Relaxed structures: Fe3Co

In Fe3Co, every Fe atom was replaced by Mn, Cu or Mo. Each began in the structure of Fe3Co, and the atoms and the lattice relaxed within its symmetry.

Mo3Co (P4/mmm), held on the lattice of Fe3Co, spin-polarized, relaxed in PBE (Quantum ESPRESSO):
{"group": "P4/mmm", "cell": {"a": 4.033, "c": 2.838}, "sites": [["Co", "1a", 0, 0, 0], ["Mo", "1c", 0.5, 0.5, 0], ["Mo", "2e", 0, 0.5, 0.5]]}
